Monoclinic Mg4CuAu2Ge from first principles

This crystal was modelled from Mg4Ag3Ge (R-3m) by replacing Ag by Au, then replacing 33.3% of the Au by Cu in an ordered pattern.

Method
VASP relaxed the cell in r2SCAN, with PBE PAW potentials (Mg, Cu, Ge_d, Au), a 500 eV cutoff, Gaussian smearing of 0.1 eV. A copy was also relaxed with the machine-learned potential PET-OMat-S.

Computing times, on virtual CPUs of a shared Intel Xeon server
Method | k-points | One run
r2SCAN (VASP) | 10×6×10 | 9.7 min on 16 CPUs
PET-OMat-S | n/a | under 1 s on 1 CPU
One run is the wall time to compute the 16-atom cell from scratch, at fixed geometry with those k-points, plus any analysis of its bands, orbitals and charges, which differs between methods.

The density of states is a broadened average over interpolated bands, and can be 20% or more from the value at the Fermi level itself. The k-mesh alone changes the proportions of a cell here by 0.8%, so axial ratios and single lattice constants are uncertain by about that much. The k-mesh alone can make changes of about 3% in the density of states, so its trend here is hardly resolved.

Properties
Method | Formation energy (eV/atom) | Volume per atom (Å³) | Density of states within 0.4 eV of E_F (states/eV per atom)
r2SCAN | −0.347 | 17.14 | 0.27
PET-OMat-S | −0.359 | 17.72 | n/a

It has no band gap in r2SCAN.

Stability
At 0 K, PET-OMat-S finds a vibration that is very soft or unstable. Its r2SCAN energy of mixing from Mg4Au3Ge and Mg4Cu3Ge in the R-3m structure is −6 meV/atom.

Structure
The crystal is monoclinic (C2/m). Its primitive cell in POSCAR format:
Mg4CuAu2Ge
1.0
-4.5602 0 0
0 -7.9887 0.0176
-2.2801 1.3147 7.5248
Mg Ge Au Cu
8 2 4 2
Direct
0.8132 0.0624 0.3736
0.3168 0.5642 0.3665
0.6832 0.4358 0.6335
0.1868 0.9376 0.6264
0.9404 0.6841 0.1192
0.4377 0.1919 0.1246
0.5623 0.8081 0.8754
0.0596 0.3159 0.8808
0.7478 0.7373 0.5044
0.2522 0.2627 0.4956
0 0 0
0.5 0.5 0
0.6216 0.122 0.7569
0.3784 0.878 0.2431
0.1252 0.6252 0.7497
0.8748 0.3748 0.2503